Crystal record: CrMo2Si2C5 (P3m1)

CrMo2Si2C5 was derived from WMo2Si2C5 (P3m1; itself made from SiC by substitution) by replacing W by Cr.

Method
Structure relaxed by r2SCAN in the program VASP. Relaxed separately: PBEsol (GPAW) and the machine-learned potential SevenNet-l3i5.

Computing times, on virtual CPUs of a shared AMD EPYC server
Method | k-points | One run
r2SCAN (VASP) | 12×12×2 | not given
PBEsol (GPAW) | 12×12×2 | 1.8 min on 4 CPUs
MVS (VASP) | 12×12×2 | not given
MS2 (GPAW) | 12×12×2 | 4.5 min on 4 CPUs
SevenNet-l3i5 | n/a | under 1 s on 1 CPU
One run is the wall time to compute the 10-atom cell from scratch, at fixed geometry with those k-points, plus any analysis of its bands, orbitals and charges, which differs between methods.

The properties listed below are for a state with no moment on Cr. The formation energy's elemental references include diamond-cubic C. Optical values are for the mean permittivity over polarisations, from direct transitions, broadened by 0.1 eV or more, and lack excitons, local fields and phonons. They have a k-mesh of their own (16×16×4), which can leave them a few per cent off. Free electrons have Gaussian fillings of 0.2 eV here, and an assumed damping of 0.1 eV. In tests on known metals, the reflectance of orange or red light was typically 5 points off, but up to 30 in coloured ones such as copper and gold. In tests on known crystals, the index and extinction at 193 nm were typically 0.1 off, and at times 0.6. The density of states is a broadened average over interpolated bands, and can be 20% or more from the value at the Fermi level itself.

Structure
Trigonal, P3m1 (No. 156), with a = 3.163 Å, c = 13.121 Å
C 1a (0, 0, 0.9744), 1c (2/3, 1/3, 0.3322), 1b (1/3, 2/3, 0.1437), 1a (0, 0, 0.5619), 1b (1/3, 2/3, 0.7511)
Si 1c (2/3, 1/3, 0.1806), 1b (1/3, 2/3, 0.6036)
Mo 1a (0, 0, 0.3997), 1a (0, 0, 0.8182)
Cr 1b (1/3, 2/3, 0.9846)

Properties
Formation energy (eV/atom): r2SCAN gives 0.256, SevenNet-l3i5 gives 0.258
Volume per atom (Å³): r2SCAN gives 11.37, PBEsol gives 11.20, SevenNet-l3i5 gives 11.40
Reflectance at 589 nm (%): r2SCAN gives 45.9, PBEsol gives 41.7
Refractive index at 589 nm: r2SCAN gives 2.76, PBEsol gives 2.78
Extinction coefficient at 193 nm: r2SCAN gives 1.81, PBEsol gives 1.75
Density of states at E_F (states/eV per atom): r2SCAN gives 0.32, PBEsol gives 0.37

It has no band gap in r2SCAN, and the states at the Fermi level are mainly Mo d and Cr d.

Stability
At 0 K, SevenNet-l3i5 finds it unstable, with imaginary vibration at the zone centre (down to 62i cm⁻¹). In r2SCAN it is unstable against its elements.